Relaxed structures: PbHgS2

In PbHgS2, every Hg atom was replaced by Be, Mg or Cd. Each began in the structure of PbHgS2, and the atoms and the lattice relaxed within its symmetry.

PbHgS2 (I4/mcm), unstable to distortion according to a learned potential, relaxed in r2SCAN (our DFT code):
{"group": "I4/mcm", "cell": {"a": 7.265, "c": 6.987}, "sites": [["Hg", "4b", 0, 0.5, 0.25], ["Pb", "4a", 0, 0, 0.25], ["S", "8h", 0.1886, 0.3114, 0.5]]}

PbHgS2 (I4/mcm), unstable to distortion according to a learned potential, relaxed in LDA (VASP):
{"group": "I4/mcm", "cell": {"a": 7.102, "c": 6.843}, "sites": [["Hg", "4b", 0, 0.5, 0.25], ["Pb", "4a", 0, 0, 0.25], ["S", "8h", 0.1918, 0.3082, 0.5]]}

PbHgS2 (I4/mcm), unstable to distortion according to a learned potential, relaxed in r2SCAN+rVV10 (our DFT code):
{"group": "I4/mcm", "cell": {"a": 7.211, "c": 6.946}, "sites": [["Hg", "4b", 0, 0.5, 0.25], ["Pb", "4a", 0, 0, 0.25], ["S", "8h", 0.1901, 0.3099, 0.5]]}

PbBeS2 (I4/mcm), unstable to distortion according to a learned potential, relaxed in PBE (our DFT code):
{"group": "I4/mcm", "cell": {"a": 7.167, "c": 6.103}, "sites": [["Be", "4b", 0, 0.5, 0.25], ["Pb", "4a", 0, 0, 0.25], ["S", "8h", 0.1537, 0.3463, 0.5]]}

PbBeS2 (I4/mcm), unstable to distortion according to a learned potential, relaxed in LDA (VASP):
{"group": "I4/mcm", "cell": {"a": 6.984, "c": 5.978}, "sites": [["Be", "4b", 0, 0.5, 0.25], ["Pb", "4a", 0, 0, 0.25], ["S", "8h", 0.1567, 0.3433, 0.5]]}

PbBeS2 (I4/mcm), unstable to distortion according to a learned potential, relaxed in r2SCAN+rVV10 (our DFT code):
{"group": "I4/mcm", "cell": {"a": 7.095, "c": 6.055}, "sites": [["Be", "4b", 0, 0.5, 0.25], ["Pb", "4a", 0, 0, 0.25], ["S", "8h", 0.1555, 0.3445, 0.5]]}

PbMgS2 (I4/mcm), unstable to distortion according to a learned potential, relaxed in r2SCAN (our DFT code):
{"group": "I4/mcm", "cell": {"a": 7.256, "c": 6.67}, "sites": [["Mg", "4b", 0, 0.5, 0.25], ["Pb", "4a", 0, 0, 0.25], ["S", "8h", 0.1792, 0.3208, 0.5]]}

PbMgS2 (I4/mcm), unstable to distortion according to a learned potential, relaxed in r2SCAN+rVV10 (our DFT code):
{"group": "I4/mcm", "cell": {"a": 7.214, "c": 6.644}, "sites": [["Mg", "4b", 0, 0.5, 0.25], ["Pb", "4a", 0, 0, 0.25], ["S", "8h", 0.1803, 0.3197, 0.5]]}

PbCdS2 (I4/mcm), unstable to distortion according to a learned potential, relaxed in r2SCAN (our DFT code):
{"group": "I4/mcm", "cell": {"a": 7.279, "c": 6.87}, "sites": [["Cd", "4b", 0, 0.5, 0.25], ["Pb", "4a", 0, 0, 0.25], ["S", "8h", 0.1877, 0.3123, 0.5]]}

PbCdS2 (I4/mcm), unstable to distortion according to a learned potential, relaxed in r2SCAN+rVV10 (our DFT code):
{"group": "I4/mcm", "cell": {"a": 7.228, "c": 6.834}, "sites": [["Cd", "4b", 0, 0.5, 0.25], ["Pb", "4a", 0, 0, 0.25], ["S", "8h", 0.189, 0.311, 0.5]]}

PbCdS2 (I4/mcm), held on the lattice of PbHgS2, relaxed in r2SCAN (our DFT code):
{"group": "I4/mcm", "cell": {"a": 7.265, "c": 6.987}, "sites": [["Cd", "4b", 0, 0.5, 0.25], ["Pb", "4a", 0, 0, 0.25], ["S", "8h", 0.1868, 0.3132, 0.5]]}

PbCdS2 (I4/mcm), held on the lattice of PbHgS2, relaxed in PBE (our DFT code):
{"group": "I4/mcm", "cell": {"a": 7.317, "c": 7.038}, "sites": [["Cd", "4b", 0, 0.5, 0.25], ["Pb", "4a", 0, 0, 0.25], ["S", "8h", 0.1865, 0.3135, 0.5]]}

PbCdS2 (I4/mcm), held on the lattice of PbHgS2, relaxed in r2SCAN+rVV10 (our DFT code):
{"group": "I4/mcm", "cell": {"a": 7.211, "c": 6.945}, "sites": [["Cd", "4b", 0, 0.5, 0.25], ["Pb", "4a", 0, 0, 0.25], ["S", "8h", 0.1882, 0.3118, 0.5]]}
